Relaxed structures: LaZnAl

In LaZnAl, every Zn atom was replaced by Cu, Ga or Au. Each began in the structure of LaZnAl, and the atoms and the lattice relaxed within its symmetry.

LaCuAl (Imm2), relaxed in PBEsol:
{"group": "Imm2", "cell": {"a": 4.535, "b": 7.574, "c": 7.279}, "sites": [["Al", "4d", 0, 0.3168, 0.7029], ["Cu", "4d", 0, 0.1909, 0.3744], ["La", "2a", 0, 0, 0.9867], ["La", "2b", 0, 0.5, 0.0965]]}

LaGaAl (Amm2), relaxed in PBEsol:
{"group": "Amm2", "cell": {"a": 4.368, "b": 4.339, "c": 7.526}, "sites": [["Al", "2a", 0, 0, 0.7062], ["Ga", "2a", 0, 0, 0.3731], ["La", "2b", 0.5, 0, 0.0396]]}

LaAuAl (Imm2), held on the lattice of LaZnAl, relaxed in r2SCAN:
{"group": "Imm2", "cell": {"a": 4.675, "b": 7.764, "c": 7.609}, "sites": [["Al", "4d", 0, 0.3163, 0.7058], ["Au", "4d", 0, 0.2156, 0.3735], ["La", "2a", 0, 0, 0.998], ["La", "2b", 0, 0.5, 0.0812]]}

LaAuAl (Imm2), held on the lattice of LaZnAl, relaxed in PBEsol:
{"group": "Imm2", "cell": {"a": 4.618, "b": 7.668, "c": 7.508}, "sites": [["Al", "4d", 0, 0.3181, 0.7046], ["Au", "4d", 0, 0.2075, 0.3741], ["La", "2a", 0, 0, 0.992], ["La", "2b", 0, 0.5, 0.0883]]}
